Relaxed structures: Hf2Ir2CoNiAl2

A uniaxial stress strained Hf2Ir2CoNiAl2 along [100]. Positive strain is tensile. Indices refer to the conventional cell of the ordered crystal (P-4m2). On the cubic axes of the simpler crystal in which Co and Ni aren't told apart, [100] is of the type <110>. The atoms and the rest of the lattice relaxed, so that the only stress is the imposed one.

Hf2Ir2CoNiAl2 (P-4m2), -2% uniaxial strain along [100], spin-polarized, relaxed in r2SCAN (VASP):
{"group": "Pmm2", "cell": {"a": 4.281, "b": 4.37, "c": 6.282}, "sites": [["Al", "1b", 0, 0.5, 0.751], ["Al", "1c", 0.5, 0, 0.2469], ["Co", "1a", 0, 0, 0.0016], ["Hf", "1b", 0, 0.5, 0.2508], ["Hf", "1c", 0.5, 0, 0.7503], ["Ir", "1a", 0, 0, 0.498], ["Ir", "1d", 0.5, 0.5, 0.9984], ["Ni", "1d", 0.5, 0.5, 0.503]]}

Hf2Ir2CoNiAl2 (P-4m2), -2% uniaxial strain along [100], spin-polarized, relaxed in PBEsol (VASP):
{"group": "Pmm2", "cell": {"a": 4.256, "b": 4.335, "c": 6.28}, "sites": [["Al", "1b", 0, 0.5, 0.7494], ["Al", "1c", 0.5, 0, 0.2483], ["Co", "1a", 0, 0, 0.0014], ["Hf", "1b", 0, 0.5, 0.2503], ["Hf", "1c", 0.5, 0, 0.751], ["Ir", "1a", 0, 0, 0.4982], ["Ir", "1d", 0.5, 0.5, 0.9985], ["Ni", "1d", 0.5, 0.5, 0.5029]]}

Hf2Ir2CoNiAl2 (P-4m2), -1% uniaxial strain along [100], spin-polarized, relaxed in r2SCAN (VASP):
{"group": "Pmm2", "cell": {"a": 4.325, "b": 4.368, "c": 6.241}, "sites": [["Al", "1b", 0, 0.5, 0.7516], ["Al", "1c", 0.5, 0, 0.2475], ["Co", "1a", 0, 0, 0.0007], ["Hf", "1b", 0, 0.5, 0.2507], ["Hf", "1c", 0.5, 0, 0.7498], ["Ir", "1a", 0, 0, 0.4991], ["Ir", "1d", 0.5, 0.5, 0.9992], ["Ni", "1d", 0.5, 0.5, 0.5014]]}

Hf2Ir2CoNiAl2 (P-4m2), -1% uniaxial strain along [100], spin-polarized, relaxed in PBEsol (VASP):
{"group": "Pmm2", "cell": {"a": 4.299, "b": 4.342, "c": 6.223}, "sites": [["Al", "1b", 0, 0.5, 0.7498], ["Al", "1c", 0.5, 0, 0.249], ["Co", "1a", 0, 0, 0.0007], ["Hf", "1b", 0, 0.5, 0.2502], ["Hf", "1c", 0.5, 0, 0.7505], ["Ir", "1a", 0, 0, 0.4991], ["Ir", "1d", 0.5, 0.5, 0.9992], ["Ni", "1d", 0.5, 0.5, 0.5015]]}

Hf2Ir2CoNiAl2 (P-4m2), +1% uniaxial strain along [100], spin-polarized, relaxed in r2SCAN (VASP):
{"group": "Pmm2", "cell": {"a": 4.369, "b": 4.412, "c": 6.16}, "sites": [["Al", "1b", 0, 0.5, 0.7517], ["Al", "1c", 0.5, 0, 0.2474], ["Co", "1a", 0, 0, 0.0006], ["Hf", "1b", 0, 0.5, 0.251], ["Hf", "1c", 0.5, 0, 0.7495], ["Ir", "1a", 0, 0, 0.4991], ["Ir", "1d", 0.5, 0.5, 0.9992], ["Ni", "1d", 0.5, 0.5, 0.5016]]}

Hf2Ir2CoNiAl2 (P-4m2), +1% uniaxial strain along [100], spin-polarized, relaxed in PBEsol (VASP):
{"group": "Pmm2", "cell": {"a": 4.343, "b": 4.386, "c": 6.139}, "sites": [["Al", "1b", 0, 0.5, 0.7497], ["Al", "1c", 0.5, 0, 0.2493], ["Co", "1a", 0, 0, 0.0006], ["Hf", "1b", 0, 0.5, 0.2505], ["Hf", "1c", 0.5, 0, 0.7502], ["Ir", "1a", 0, 0, 0.4991], ["Ir", "1d", 0.5, 0.5, 0.9992], ["Ni", "1d", 0.5, 0.5, 0.5014]]}

Hf2Ir2CoNiAl2 (P-4m2), +2% uniaxial strain along [100], spin-polarized, relaxed in r2SCAN (VASP):
{"group": "Pmm2", "cell": {"a": 4.37, "b": 4.456, "c": 6.121}, "sites": [["Al", "1b", 0, 0.5, 0.7516], ["Al", "1c", 0.5, 0, 0.2469], ["Co", "1a", 0, 0, 0.001], ["Hf", "1b", 0, 0.5, 0.2514], ["Hf", "1c", 0.5, 0, 0.7495], ["Ir", "1a", 0, 0, 0.4982], ["Ir", "1d", 0.5, 0.5, 0.9984], ["Ni", "1d", 0.5, 0.5, 0.503]]}

Hf2Ir2CoNiAl2 (P-4m2), +2% uniaxial strain along [100], spin-polarized, relaxed in PBEsol (VASP):
{"group": "Pmm2", "cell": {"a": 4.344, "b": 4.429, "c": 6.098}, "sites": [["Al", "1b", 0, 0.5, 0.7492], ["Al", "1c", 0.5, 0, 0.2489], ["Co", "1a", 0, 0, 0.0011], ["Hf", "1b", 0, 0.5, 0.2509], ["Hf", "1c", 0.5, 0, 0.7504], ["Ir", "1a", 0, 0, 0.4983], ["Ir", "1d", 0.5, 0.5, 0.9984], ["Ni", "1d", 0.5, 0.5, 0.5028]]}

Hf2Ir2CoNiAl2 (P-4m2), +2% uniaxial strain along [100], other dimensions held, spin-polarized, relaxed in r2SCAN (VASP):
{"group": "Pmm2", "cell": {"a": 4.368, "b": 4.456, "c": 6.2}, "sites": [["Al", "1b", 0, 0.5, 0.7516], ["Al", "1c", 0.5, 0, 0.2468], ["Co", "1a", 0, 0, 0.0012], ["Hf", "1b", 0, 0.5, 0.2512], ["Hf", "1c", 0.5, 0, 0.7496], ["Ir", "1a", 0, 0, 0.4981], ["Ir", "1d", 0.5, 0.5, 0.9983], ["Ni", "1d", 0.5, 0.5, 0.5032]]}

Hf2Ir2CoNiAl2 (P-4m2), +2% uniaxial strain along [100], other dimensions held, spin-polarized, relaxed in PBEsol (VASP):
{"group": "Pmm2", "cell": {"a": 4.342, "b": 4.429, "c": 6.179}, "sites": [["Al", "1b", 0, 0.5, 0.7493], ["Al", "1c", 0.5, 0, 0.2487], ["Co", "1a", 0, 0, 0.0012], ["Hf", "1b", 0, 0.5, 0.2508], ["Hf", "1c", 0.5, 0, 0.7505], ["Ir", "1a", 0, 0, 0.4982], ["Ir", "1d", 0.5, 0.5, 0.9984], ["Ni", "1d", 0.5, 0.5, 0.503]]}
